Relaxed structures: Al2B2N3P

In Al2B2N3P, every P atom was replaced by As or Sb. Each began in the structure of Al2B2N3P, and the atoms and the lattice relaxed within its symmetry.

Al2B2N3P (Cm), unstable to distortion according to a learned potential, relaxed in PBEsol (VASP):
{"group": "Cm", "cell": {"a": 13.03, "b": 2.692, "c": 5.028, "beta": 103.29}, "sites": [["Al", "2a", 0.1634, 0, 0.1923], ["Al", "2a", 0.446, 0, 0.3645], ["B", "2a", 0.1026, 0.5, 0.6652], ["B", "2a", 0.3694, 0.5, 0.8712], ["N", "2a", 0.0778, 0, 0.485], ["N", "2a", 0.135, 0.5, 0.9474], ["N", "2a", 0.3941, 0, 0.9913], ["P", "2a", 0.3117, 0.5, 0.4831]]}

Al2B2N3P (Cm), unstable to distortion according to a learned potential, relaxed in LDA (SIESTA):
{"group": "Cm", "cell": {"a": 12.812, "b": 2.687, "c": 4.999, "beta": 102.72}, "sites": [["Al", "2a", 0.0547, 0.5, 0.6347], ["Al", "2a", 0.3361, 0.5, 0.8106], ["B", "2a", 0.1321, 0, 0.1264], ["B", "2a", 0.3961, 0, 0.3378], ["N", "2a", 0.1064, 0.5, 0.0059], ["N", "2a", 0.3638, 0, 0.0529], ["N", "2a", 0.4215, 0.5, 0.5163], ["P", "2a", 0.1894, 0, 0.5153]]}

Al2B2N3As (Cm), unstable to distortion according to a learned potential, relaxed in LDA (SIESTA):
{"group": "Cm", "cell": {"a": 13.913, "b": 2.694, "c": 5.034, "beta": 104.36}, "sites": [["Al", "2a", 0.1493, 0, 0.1762], ["Al", "2a", 0.4479, 0, 0.3819], ["As", "2a", 0.3064, 0.5, 0.481], ["B", "2a", 0.104, 0.5, 0.6512], ["B", "2a", 0.3765, 0.5, 0.8881], ["N", "2a", 0.0845, 0, 0.478], ["N", "2a", 0.1294, 0.5, 0.9386], ["N", "2a", 0.402, 0, 0.0049]]}

Al2B2N3Sb (Cm), unstable to distortion according to a learned potential, relaxed in LDA (SIESTA):
{"group": "Cm", "cell": {"a": 16.241, "b": 2.678, "c": 4.899, "beta": 96.22}, "sites": [["Al", "2a", 0.0329, 0.5, 0.3416], ["Al", "2a", 0.3656, 0.5, 0.149], ["B", "2a", 0.1112, 0, 0.8038], ["B", "2a", 0.3972, 0, 0.6551], ["N", "2a", 0.0844, 0.5, 0.7093], ["N", "2a", 0.3892, 0.5, 0.7894], ["N", "2a", 0.4145, 0, 0.3627], ["Sb", "2a", 0.2049, 0, 0.189]]}
